Computed properties of CuSbF2Br2 (P4mm)

CuSbF2Br2 was derived from CuSbF2Cl2 (P4mm; itself made from PbFCl by substitution) by replacing Cl by Br.

How was it computed?
Structure relaxed by PBE+D3(BJ) in the program VASP.

Computing times, on virtual CPUs of a shared server
Method | k-points | One run
PBE+D3(BJ) (VASP) | 10×10×4 | 5 min on 1 CPU
LAK (VASP) | 10×10×4 | 4.1 min on 8 CPUs
One run is the wall time to compute the 6-atom cell from scratch, at fixed geometry with those k-points, plus any analysis of its bands, orbitals and charges, which differs between methods.

A machine-learned potential finds that this structure, once disturbed, distorts and gains at least 38 meV per atom. The density of states is a broadened average over interpolated bands, and can be 20% or more from the value at the Fermi level itself. The formation energy's elemental references include the Br2 molecule.

Where are the atoms?
The crystal is tetragonal (P4mm). Its primitive cell in POSCAR format:
CuSbF2Br2
1.0
3.7427 0 0
0 3.7427 0
0 0 8.4469
F Br Cu Sb
2 2 1 1
Direct
0.5 0 0.9573
0 0.5 0.9573
0.5 0.5 0.6303
0 0 0.2953
0.5 0.5 0.3288
0 0 0.831

What does the calculation predict?
Method | Formation energy (eV/atom) | Volume per atom (Å³) | Density of states at E_F (states/eV per atom)
PBE+D3(BJ) | −1.205 | 19.72 | 0.12

It has no band gap in PBE+D3(BJ), and the states at the Fermi level are mainly Cu d and Br p.